Relaxed structures: NbCo4Al

In NbCo4Al, one Nb atom in 4 was replaced by V or Ta. All runs used one cell of 24 atoms, in which the atoms and the lattice relaxed.

NbCo4Al (F-43m), spin-polarized, relaxed in PBEsol (Quantum ESPRESSO):
{"group": "F-43m", "cell": {"a": 6.556}, "sites": [["Al", "4c", 0.25, 0.25, 0.25], ["Co", "16e", 0.124, 0.124, 0.624], ["Nb", "4a", 0, 0, 0]]}

NbCo4Al (F-43m), spin-polarized, relaxed in SOGGA (VASP) (doubtful):
{"group": "F-43m", "cell": {"a": 6.542}, "sites": [["Al", "4c", 0.25, 0.25, 0.25], ["Co", "16e", 0.1239, 0.1239, 0.6239], ["Nb", "4a", 0, 0, 0]]}

NbCo4Al (F-43m), spin-polarized, relaxed in LDA (our DFT code) (doubtful):
{"group": "F-43m", "cell": {"a": 6.504}, "sites": [["Al", "4c", 0.25, 0.25, 0.25], ["Co", "16e", 0.1239, 0.1239, 0.6239], ["Nb", "4a", 0, 0, 0]]}

V substituting for Nb in NbCo4Al (F-43m), 1 in 4, spin-polarized, relaxed in PBEsol (Quantum ESPRESSO):
{"group": "P-43m", "cell": {"a": 6.535}, "sites": [["Al", "4e", 0.2451, 0.2451, 0.2451], ["Co", "4e", 0.376, 0.376, 0.624], ["Co", "12i", 0.1226, 0.1226, 0.6275], ["Nb", "3c", 0, 0.5, 0.5], ["V", "1a", 0, 0, 0]]}

V substituting for Nb in NbCo4Al (F-43m), 1 in 4, spin-polarized, relaxed in SOGGA (VASP) (doubtful):
{"group": "P-43m", "cell": {"a": 6.517}, "sites": [["Al", "4e", 0.2452, 0.2452, 0.2452], ["Co", "4e", 0.3759, 0.3759, 0.6241], ["Co", "12i", 0.1228, 0.1228, 0.6267], ["Nb", "3c", 0, 0.5, 0.5], ["V", "1a", 0, 0, 0]]}

V substituting for Nb in NbCo4Al (F-43m), 1 in 4, spin-polarized, relaxed in LDA (our DFT code) (doubtful):
{"group": "P-43m", "cell": {"a": 6.476}, "sites": [["Al", "4e", 0.2445, 0.2445, 0.2445], ["Co", "4e", 0.376, 0.376, 0.624], ["Co", "12i", 0.1227, 0.1227, 0.6267], ["Nb", "3c", 0, 0.5, 0.5], ["V", "1a", 0, 0, 0]]}

Ta substituting for Nb in NbCo4Al (F-43m), 1 in 4, spin-polarized, relaxed in PBEsol (Quantum ESPRESSO):
{"group": "P-43m", "cell": {"a": 6.555}, "sites": [["Al", "4e", 0.2502, 0.2502, 0.2502], ["Co", "4e", 0.3759, 0.3759, 0.6241], ["Co", "12i", 0.1236, 0.1236, 0.6247], ["Nb", "3c", 0, 0.5, 0.5], ["Ta", "1a", 0, 0, 0]]}

Ta substituting for Nb in NbCo4Al (F-43m), 1 in 4, spin-polarized, relaxed in SOGGA (VASP) (doubtful):
{"group": "P-43m", "cell": {"a": 6.542}, "sites": [["Al", "4e", 0.2502, 0.2502, 0.2502], ["Co", "4e", 0.376, 0.376, 0.624], ["Co", "12i", 0.1236, 0.1236, 0.6245], ["Nb", "3c", 0, 0.5, 0.5], ["Ta", "1a", 0, 0, 0]]}

Ta substituting for Nb in NbCo4Al (F-43m), 1 in 4, spin-polarized, relaxed in LDA (our DFT code) (doubtful):
{"group": "P-43m", "cell": {"a": 6.502}, "sites": [["Al", "4e", 0.2501, 0.2501, 0.2501], ["Co", "4e", 0.376, 0.376, 0.624], ["Co", "12i", 0.1235, 0.1235, 0.6246], ["Nb", "3c", 0, 0.5, 0.5], ["Ta", "1a", 0, 0, 0]]}

Ta substituting for Nb in NbCo4Al (F-43m), 1 in 4, spin-polarized, relaxed in r2SCAN (GPAW) (doubtful):
{"group": "P-43m", "cell": {"a": 6.697}, "sites": [["Al", "4e", 0.2502, 0.2502, 0.2502], ["Co", "4e", 0.3748, 0.3748, 0.6252], ["Co", "12i", 0.1247, 0.1247, 0.6258], ["Nb", "3c", 0, 0.5, 0.5], ["Ta", "1a", 0, 0, 0]]}

Ta substituting for Nb in NbCo4Al (F-43m), 1 in 4, spin-polarized, relaxed in HSE06 (our DFT code) (doubtful):
{"group": "P-43m", "cell": {"a": 6.834}, "sites": [["Al", "4e", 0.2497, 0.2497, 0.2497], ["Co", "4e", 0.3738, 0.3738, 0.6262], ["Co", "12i", 0.1258, 0.1258, 0.6267], ["Nb", "3c", 0, 0.5, 0.5], ["Ta", "1a", 0, 0, 0]]}
